LaHfCo4 (F-43m)

This crystal was built from SrHfCo4 (F-43m; itself made from CeCo2 by substitution) by replacing Sr by La.

How was it computed?
PBE: plane-wave DFT, gave the structure
PET-OMat-S: machine-learned potential, relaxed for itself
r2SCAN: meta-GGA DFT, at the PBE geometry

Computing times, on virtual CPUs of a shared Intel Xeon (Granite Rapids) server
Method | k-points | One run
PBE | 8×8×8 | 49 s on 1 CPU
r2SCAN | 8×8×8 | 2.4 min on 1 CPU
PET-OMat-S | n/a | under 1 s on 1 CPU
One run is the wall time to compute the 6-atom cell from scratch, at fixed geometry with those k-points, plus any analysis of its bands, orbitals and charges, which differs between methods.

The density of states is a broadened average over interpolated bands, and can be 20% or more from the value at the Fermi level itself. Bulk LaHfCo4 was computed with parallel spins. At its relaxed geometry under PBE, the lower of two antiparallel starts ends within 15 meV per magnetic atom, so the true order is left open.

Where are the atoms?
The crystal is cubic (F-43m). Its primitive cell in extended XYZ format, in Å:
6
Lattice="-3.5567 0 -3.5567 0 -3.5567 -3.5567 -3.5567 -3.5567 0" pbc="T T T"
Co -4.437 -4.437 -4.437
Co -4.437 -2.677 -2.677
Co -2.677 -4.437 -2.677
Co -2.677 -2.677 -4.437
La 0 0 0
Hf -1.778 -1.778 -1.778

What is known of its stability?
At 0 K, PET-OMat-S finds no imaginary vibration in a supercell of 48 atoms.

What does the calculation predict?
Formation energy (eV/atom): PBE gives −0.069, PET-OMat-S gives −0.075
Spin moment per atom (μB): PBE gives 0.47, r2SCAN gives 0.55
Volume per atom (Å³): PBE gives 15.00, PET-OMat-S gives 14.73
Bulk modulus (GPa): PET-OMat-S gives 124
Density of states at E_F (states/eV per atom): PBE gives 1.21, r2SCAN gives 0.51

It has no band gap in PBE, and the states at the Fermi level are mainly Co d.